Relaxed structures: TiMoCoAu

Films of TiMoCoAu with (110) faces were cut to different thicknesses. Each has the bulk's composition, and bare surfaces. Indices refer to the conventional cell of the ordered crystal (P4mm). The in-plane lattice was held at the bulk's, and all atoms relaxed.

The (110) surface of TiMoCoAu (P4mm), 4.5 Å film, relaxed in PBE (VASP):
8
Lattice="5.9891 0 0 0 4.4781 0 0 0 15.2391" pbc="T T F"
Au 3.766 2.239 6.429
Co 2.007 0 6.646
Ti 5.292 0 6.582
Mo 0.913 2.239 6.58
Co 2.007 2.239 8.593
Mo 0.913 0 8.659
Ti 5.292 2.239 8.657
Au 3.766 0 8.81

The (110) surface of TiMoCoAu (P4mm), 6.7 Å film, relaxed in PBE (VASP):
12
Lattice="5.9891 0 0 0 4.4781 0 0 0 17.4782" pbc="T T F"
Au 3.772 2.239 6.401
Ti 5.309 0 6.485
Co 1.997 0 6.63
Mo 0.949 2.239 6.634
Mo 0.866 0 8.739
Au 3.716 0 8.739
Co 2.095 2.239 8.739
Ti 5.202 2.239 8.739
Co 1.997 0 10.848
Mo 0.949 2.239 10.844
Ti 5.309 0 10.993
Au 3.772 2.239 11.077

The (110) surface of TiMoCoAu (P4mm), 9.0 Å film, relaxed in PBE (VASP):
16
Lattice="5.9891 0 0 0 4.4781 0 0 0 19.7173" pbc="T T F"
Au 3.783 2.239 6.38
Ti 5.333 0 6.519
Mo 0.961 2.239 6.589
Co 1.997 0 6.663
Co 2.061 2.239 8.681
Ti 5.239 2.239 8.654
Mo 0.873 0 8.756
Au 3.711 0 8.78
Au 3.711 2.239 10.938
Co 2.061 0 11.037
Mo 0.873 2.239 10.961
Ti 5.239 0 11.064
Mo 0.961 0 13.128
Co 1.997 2.239 13.054
Ti 5.333 2.239 13.198
Au 3.783 0 13.337
